Relaxed structures: LaRhSiN

In LaRhSiN, every Rh atom was replaced by Ga, Pd or Pt. Each began in the structure of LaRhSiN, and the atoms and the lattice relaxed within its symmetry.

LaRhSiN (P4/nmm), relaxed in optB88-vdW (VASP):
{"group": "P4/nmm", "origin": 2, "cell": {"a": 4.006, "c": 8.281}, "sites": [["La", "2c", 0.25, 0.25, 0.6593], ["N", "2c", 0.25, 0.25, 0.3667], ["Rh", "2a", 0.25, 0.75, 0], ["Si", "2c", 0.25, 0.25, 0.1537]]}

LaRhSiN (P4/nmm), relaxed in r2SCAN-L (VASP):
{"group": "P4/nmm", "origin": 2, "cell": {"a": 3.998, "c": 8.257}, "sites": [["La", "2c", 0.25, 0.25, 0.6599], ["N", "2c", 0.25, 0.25, 0.3666], ["Rh", "2a", 0.25, 0.75, 0], ["Si", "2c", 0.25, 0.25, 0.1539]]}

LaRhSiN (P4/nmm), relaxed in HSE06 (our DFT code):
{"group": "P4/nmm", "origin": 2, "cell": {"a": 3.984, "c": 8.188}, "sites": [["La", "2c", 0.25, 0.25, 0.661], ["N", "2c", 0.25, 0.25, 0.3652], ["Rh", "2a", 0.25, 0.75, 0], ["Si", "2c", 0.25, 0.25, 0.1515]]}

LaRhSiN (P4/nmm), relaxed in HISS (our DFT code):
{"group": "P4/nmm", "origin": 2, "cell": {"a": 3.978, "c": 8.16}, "sites": [["La", "2c", 0.25, 0.25, 0.6619], ["N", "2c", 0.25, 0.25, 0.3638], ["Rh", "2a", 0.25, 0.75, 0], ["Si", "2c", 0.25, 0.25, 0.151]]}

LaGaSiN (P4/nmm), unstable to distortion according to a learned potential, relaxed in PBEsol (our DFT code):
{"group": "P4/nmm", "origin": 2, "cell": {"a": 4.098, "c": 8.251}, "sites": [["Ga", "2a", 0.25, 0.75, 0], ["La", "2c", 0.25, 0.25, 0.6598], ["N", "2c", 0.25, 0.25, 0.3772], ["Si", "2c", 0.25, 0.25, 0.1673]]}

LaGaSiN (P4/nmm), unstable to distortion according to a learned potential, relaxed in optB88-vdW (VASP):
{"group": "P4/nmm", "origin": 2, "cell": {"a": 4.18, "c": 8.27}, "sites": [["Ga", "2a", 0.25, 0.75, 0], ["La", "2c", 0.25, 0.25, 0.6576], ["N", "2c", 0.25, 0.25, 0.3748], ["Si", "2c", 0.25, 0.25, 0.1641]]}

LaGaSiN (P4/nmm), unstable to distortion according to a learned potential, relaxed in r2SCAN+SOC (our DFT code):
{"group": "P4/nmm", "origin": 2, "cell": {"a": 4.185, "c": 8.152}, "sites": [["Ga", "2a", 0.25, 0.75, 0], ["La", "2c", 0.25, 0.25, 0.6598], ["N", "2c", 0.25, 0.25, 0.3738], ["Si", "2c", 0.25, 0.25, 0.1612]]}

LaGaSiN (P4/nmm), unstable to distortion according to a learned potential, relaxed in HSE06 (our DFT code):
{"group": "P4/nmm", "origin": 2, "cell": {"a": 4.172, "c": 8.183}, "sites": [["Ga", "2a", 0.25, 0.75, 0], ["La", "2c", 0.25, 0.25, 0.6599], ["N", "2c", 0.25, 0.25, 0.3755], ["Si", "2c", 0.25, 0.25, 0.1647]]}

LaGaSiN (P4/nmm), unstable to distortion according to a learned potential, relaxed in HISS (our DFT code):
{"group": "P4/nmm", "origin": 2, "cell": {"a": 4.159, "c": 8.145}, "sites": [["Ga", "2a", 0.25, 0.75, 0], ["La", "2c", 0.25, 0.25, 0.6603], ["N", "2c", 0.25, 0.25, 0.374], ["Si", "2c", 0.25, 0.25, 0.1635]]}

LaPdSiN (P4/nmm), relaxed in PBEsol (our DFT code):
{"group": "P4/nmm", "origin": 2, "cell": {"a": 3.913, "c": 8.525}, "sites": [["La", "2c", 0.25, 0.25, 0.6526], ["N", "2c", 0.25, 0.25, 0.3703], ["Pd", "2a", 0.25, 0.75, 0], ["Si", "2c", 0.25, 0.25, 0.1655]]}

LaPdSiN (P4/nmm), relaxed in optB88-vdW (VASP):
{"group": "P4/nmm", "origin": 2, "cell": {"a": 3.971, "c": 8.576}, "sites": [["La", "2c", 0.25, 0.25, 0.6526], ["N", "2c", 0.25, 0.25, 0.3699], ["Pd", "2a", 0.25, 0.75, 0], ["Si", "2c", 0.25, 0.25, 0.1653]]}

LaPdSiN (P4/nmm), relaxed in r2SCAN+SOC (our DFT code):
{"group": "P4/nmm", "origin": 2, "cell": {"a": 3.96, "c": 8.534}, "sites": [["La", "2c", 0.25, 0.25, 0.6535], ["N", "2c", 0.25, 0.25, 0.3685], ["Pd", "2a", 0.25, 0.75, 0], ["Si", "2c", 0.25, 0.25, 0.164]]}

LaPdSiN (P4/nmm), relaxed in HSE06 (our DFT code):
{"group": "P4/nmm", "origin": 2, "cell": {"a": 3.939, "c": 8.528}, "sites": [["La", "2c", 0.25, 0.25, 0.6528], ["N", "2c", 0.25, 0.25, 0.369], ["Pd", "2a", 0.25, 0.75, 0], ["Si", "2c", 0.25, 0.25, 0.1654]]}

LaPdSiN (P4/nmm), relaxed in HISS (our DFT code):
{"group": "P4/nmm", "origin": 2, "cell": {"a": 3.933, "c": 8.509}, "sites": [["La", "2c", 0.25, 0.25, 0.6535], ["N", "2c", 0.25, 0.25, 0.3679], ["Pd", "2a", 0.25, 0.75, 0], ["Si", "2c", 0.25, 0.25, 0.1654]]}

LaPtSiN (P4/nmm), relaxed in PBEsol (our DFT code):
{"group": "P4/nmm", "origin": 2, "cell": {"a": 3.929, "c": 8.486}, "sites": [["La", "2c", 0.25, 0.25, 0.6542], ["N", "2c", 0.25, 0.25, 0.3712], ["Pt", "2a", 0.25, 0.75, 0], ["Si", "2c", 0.25, 0.25, 0.1667]]}

LaPtSiN (P4/nmm), relaxed in optB88-vdW (VASP):
{"group": "P4/nmm", "origin": 2, "cell": {"a": 3.995, "c": 8.514}, "sites": [["La", "2c", 0.25, 0.25, 0.6546], ["N", "2c", 0.25, 0.25, 0.3705], ["Pt", "2a", 0.25, 0.75, 0], ["Si", "2c", 0.25, 0.25, 0.1658]]}

LaPtSiN (P4/nmm), relaxed in r2SCAN+SOC (our DFT code):
{"group": "P4/nmm", "origin": 2, "cell": {"a": 3.975, "c": 8.47}, "sites": [["La", "2c", 0.25, 0.25, 0.6554], ["N", "2c", 0.25, 0.25, 0.369], ["Pt", "2a", 0.25, 0.75, 0], ["Si", "2c", 0.25, 0.25, 0.1643]]}

LaPtSiN (P4/nmm), relaxed in r2SCAN-L (VASP):
{"group": "P4/nmm", "origin": 2, "cell": {"a": 3.988, "c": 8.48}, "sites": [["La", "2c", 0.25, 0.25, 0.6554], ["N", "2c", 0.25, 0.25, 0.3702], ["Pt", "2a", 0.25, 0.75, 0], ["Si", "2c", 0.25, 0.25, 0.1657]]}

LaPtSiN (P4/nmm), relaxed in HSE06 (our DFT code):
{"group": "P4/nmm", "origin": 2, "cell": {"a": 3.945, "c": 8.495}, "sites": [["La", "2c", 0.25, 0.25, 0.6549], ["N", "2c", 0.25, 0.25, 0.3698], ["Pt", "2a", 0.25, 0.75, 0], ["Si", "2c", 0.25, 0.25, 0.1663]]}

LaPtSiN (P4/nmm), relaxed in HISS (our DFT code):
{"group": "P4/nmm", "origin": 2, "cell": {"a": 3.928, "c": 8.488}, "sites": [["La", "2c", 0.25, 0.25, 0.6558], ["N", "2c", 0.25, 0.25, 0.3689], ["Pt", "2a", 0.25, 0.75, 0], ["Si", "2c", 0.25, 0.25, 0.1668]]}
